Relaxed structures: CoPd7

In CoPd7, one Pd atom in 28 (next to 2 Co and 10 Pd) was replaced by Zn or Ag. All runs used one cell of 32 atoms, in which the atoms and the lattice relaxed.

Zn substituting for Pd (next to 2 Co and 10 Pd) in CoPd7 (Fm-3m), 1 in 28, spin-polarized, relaxed in r2SCAN:
{"group": "Cmmm", "cell": {"a": 10.974, "b": 11.011, "c": 7.725}, "sites": [["Co", "4h", 0.2485, 0, 0.5], ["Co", "4i", 0, 0.2552, 0], ["Pd", "2b", 0, 0.5, 0], ["Pd", "2c", 0, 0.5, 0.5], ["Pd", "2d", 0, 0, 0.5], ["Pd", "4e", 0.25, 0.25, 0], ["Pd", "4f", 0.25, 0.25, 0.5], ["Pd", "4g", 0.2486, 0, 0], ["Pd", "4j", 0, 0.2491, 0.5], ["Pd", "16r", 0.1227, 0.1247, 0.2448], ["Pd", "16r", 0.1259, 0.3752, 0.2508], ["Zn", "2a", 0, 0, 0]]}

Zn substituting for Pd (next to 2 Co and 10 Pd) in CoPd7 (Fm-3m), 1 in 28, spin-polarized, relaxed in PBEsol:
{"group": "Cmmm", "cell": {"a": 10.854, "b": 10.883, "c": 7.661}, "sites": [["Co", "4h", 0.2489, 0, 0.5], ["Co", "4i", 0, 0.2561, 0], ["Pd", "2b", 0, 0.5, 0], ["Pd", "2c", 0, 0.5, 0.5], ["Pd", "2d", 0, 0, 0.5], ["Pd", "4e", 0.25, 0.25, 0], ["Pd", "4f", 0.25, 0.25, 0.5], ["Pd", "4g", 0.248, 0, 0], ["Pd", "4j", 0, 0.2492, 0.5], ["Pd", "16r", 0.1231, 0.1248, 0.2458], ["Pd", "16r", 0.1259, 0.3751, 0.2506], ["Zn", "2a", 0, 0, 0]]}

Zn substituting for Pd (next to 2 Co and 10 Pd) in CoPd7 (Fm-3m), 1 in 28, spin-polarized, relaxed in HSE06:
{"group": "Cmmm", "cell": {"a": 10.995, "b": 11.08, "c": 7.745}, "sites": [["Co", "4h", 0.2483, 0, 0.5], ["Co", "4i", 0, 0.2568, 0], ["Pd", "2b", 0, 0.5, 0], ["Pd", "2c", 0, 0.5, 0.5], ["Pd", "2d", 0, 0, 0.5], ["Pd", "4e", 0.25, 0.25, 0], ["Pd", "4f", 0.25, 0.25, 0.5], ["Pd", "4g", 0.2485, 0, 0], ["Pd", "4j", 0, 0.2494, 0.5], ["Pd", "16r", 0.1221, 0.1249, 0.2446], ["Pd", "16r", 0.1265, 0.3753, 0.2514], ["Zn", "2a", 0, 0, 0]]}

Ag substituting for Pd (next to 2 Co and 10 Pd) in CoPd7 (Fm-3m), 1 in 28, spin-polarized, relaxed in r2SCAN:
{"group": "Cmmm", "cell": {"a": 11.0, "b": 11.005, "c": 7.777}, "sites": [["Ag", "2a", 0, 0, 0], ["Co", "4h", 0.2498, 0, 0.5], ["Co", "4i", 0, 0.2546, 0], ["Pd", "2b", 0, 0.5, 0], ["Pd", "2c", 0, 0.5, 0.5], ["Pd", "2d", 0, 0, 0.5], ["Pd", "4e", 0.25, 0.25, 0], ["Pd", "4f", 0.25, 0.25, 0.5], ["Pd", "4g", 0.2488, 0.5, 0], ["Pd", "4j", 0, 0.2502, 0.5], ["Pd", "16r", 0.1251, 0.3751, 0.2504], ["Pd", "16r", 0.1253, 0.1257, 0.2511]]}

Ag substituting for Pd (next to 2 Co and 10 Pd) in CoPd7 (Fm-3m), 1 in 28, spin-polarized, relaxed in PBEsol:
{"group": "Cmmm", "cell": {"a": 10.881, "b": 10.884, "c": 7.7}, "sites": [["Ag", "2b", 0, 0.5, 0], ["Co", "4g", 0.245, 0, 0], ["Co", "4j", 0, 0.2503, 0.5], ["Pd", "2a", 0, 0, 0], ["Pd", "2c", 0, 0.5, 0.5], ["Pd", "2d", 0, 0, 0.5], ["Pd", "4e", 0.25, 0.25, 0], ["Pd", "4f", 0.25, 0.25, 0.5], ["Pd", "4h", 0.2498, 0, 0.5], ["Pd", "4i", 0, 0.2492, 0], ["Pd", "16r", 0.1249, 0.1251, 0.2502], ["Pd", "16r", 0.1257, 0.3745, 0.2512]]}

Ag substituting for Pd (next to 2 Co and 10 Pd) in CoPd7 (Fm-3m), 1 in 28, spin-polarized, relaxed in HSE06:
{"group": "Cmmm", "cell": {"a": 11.035, "b": 11.048, "c": 7.799}, "sites": [["Ag", "2a", 0, 0, 0], ["Co", "4h", 0.2495, 0, 0.5], ["Co", "4i", 0, 0.2549, 0], ["Pd", "2b", 0, 0.5, 0], ["Pd", "2c", 0, 0.5, 0.5], ["Pd", "2d", 0, 0, 0.5], ["Pd", "4e", 0.25, 0.25, 0], ["Pd", "4f", 0.25, 0.25, 0.5], ["Pd", "4g", 0.2489, 0.5, 0], ["Pd", "4j", 0, 0.2503, 0.5], ["Pd", "16r", 0.1247, 0.126, 0.2507], ["Pd", "16r", 0.1254, 0.3752, 0.2508]]}
